Relaxed structures: MnGa4

In MnGa4, one Mn atom in 6 was replaced by Mg, Fe or Mo. All runs used one cell of 30 atoms, in which the atoms and the lattice relaxed.

MnGa4 (R-3m), spin-polarized, relaxed in PBE (VASP):
{"group": "R-3m", "cell": {"a": 7.938, "c": 4.854}, "sites": [["Ga", "3b", 0, 0, 0.5], ["Ga", "9d", 0, 0.5, 0.5], ["Mn", "3a", 0, 0, 0]]}

Mg substituting for Mn in MnGa4 (R-3m), 1 in 6, spin-polarized, relaxed in PBE (VASP):
{"group": "P-3m1", "cell": {"a": 8.014, "c": 9.878}, "sites": [["Ga", "2c", 0, 0, 0.257], ["Ga", "2d", "1/3", "2/3", 0.0806], ["Ga", "2d", "1/3", "2/3", 0.5799], ["Ga", "6i", 0.0017, 0.5009, 0.2504], ["Ga", "6i", 0.1658, 0.3316, 0.4146], ["Ga", "6i", 0.1719, 0.3437, 0.9114], ["Mg", "1a", 0, 0, 0], ["Mn", "1b", 0, 0, 0.5], ["Mn", "2d", "1/3", "2/3", 0.333], ["Mn", "2d", "1/3", "2/3", 0.8236]]}

Fe substituting for Mn in MnGa4 (R-3m), 1 in 6, spin-polarized, relaxed in PBE (VASP):
{"group": "P-3m1", "cell": {"a": 7.928, "c": 9.705}, "sites": [["Fe", "1a", 0, 0, 0], ["Ga", "2c", 0, 0, 0.2498], ["Ga", "2d", "1/3", "2/3", 0.0838], ["Ga", "2d", "1/3", "2/3", 0.5837], ["Ga", "6i", 0.0001, 0.5, 0.7502], ["Ga", "6i", 0.1665, 0.3331, 0.9171], ["Ga", "6i", 0.1667, 0.3334, 0.4167], ["Mn", "1b", 0, 0, 0.5], ["Mn", "2d", "1/3", "2/3", 0.3332], ["Mn", "2d", "1/3", "2/3", 0.834]]}

Mo substituting for Mn in MnGa4 (R-3m), 1 in 6, spin-polarized, relaxed in PBE (VASP):
{"group": "P-3m1", "cell": {"a": 7.998, "c": 9.79}, "sites": [["Ga", "2c", 0, 0, 0.2565], ["Ga", "2d", "1/3", "2/3", 0.0821], ["Ga", "2d", "1/3", "2/3", 0.5813], ["Ga", "6i", 0.0002, 0.5001, 0.7462], ["Ga", "6i", 0.167, 0.334, 0.4187], ["Ga", "6i", 0.171, 0.342, 0.9132], ["Mn", "1b", 0, 0, 0.5], ["Mn", "2d", "1/3", "2/3", 0.3319], ["Mn", "2d", "1/3", "2/3", 0.8289], ["Mo", "1a", 0, 0, 0]]}
